Relaxed structures: Pt2Si

In Pt2Si, every Pt atom was replaced by Co, Ni or Ir. Each began in the structure of Pt2Si, and the atoms and the lattice relaxed within its symmetry.

Ir2Si (P-62m), unstable to distortion according to a learned potential, relaxed in SG4 (VASP):
{"group": "P-62m", "cell": {"a": 6.169, "c": 3.76}, "sites": [["Ir", "3f", 0, 0.395, 0], ["Ir", "3g", 0, 0.7374, 0.5], ["Si", "1a", 0, 0, 0], ["Si", "2d", "1/3", "2/3", 0.5]]}

Ir2Si (P-62m), unstable to distortion according to a learned potential, relaxed in LDA (SIESTA):
{"group": "P-62m", "cell": {"a": 6.137, "c": 3.755}, "sites": [["Ir", "3f", 0, 0.3953, 0], ["Ir", "3g", 0, 0.7367, 0.5], ["Si", "1a", 0, 0, 0], ["Si", "2d", "1/3", "2/3", 0.5]]}

Ir2Si (P-62m), held on the lattice of Pt2Si, relaxed in r2SCAN (our DFT code):
{"group": "P-62m", "cell": {"a": 6.475, "c": 3.611}, "sites": [["Ir", "3f", 0, 0.3789, 0], ["Ir", "3g", 0, 0.7267, 0.5], ["Si", "1a", 0, 0, 0], ["Si", "2d", "1/3", "2/3", 0.5]]}

Ir2Si (P-62m), held on the lattice of Pt2Si, relaxed in PBEsol (our DFT code):
{"group": "P-62m", "cell": {"a": 6.487, "c": 3.548}, "sites": [["Ir", "3f", 0, 0.3828, 0], ["Ir", "3g", 0, 0.7279, 0.5], ["Si", "1a", 0, 0, 0], ["Si", "2d", "1/3", "2/3", 0.5]]}
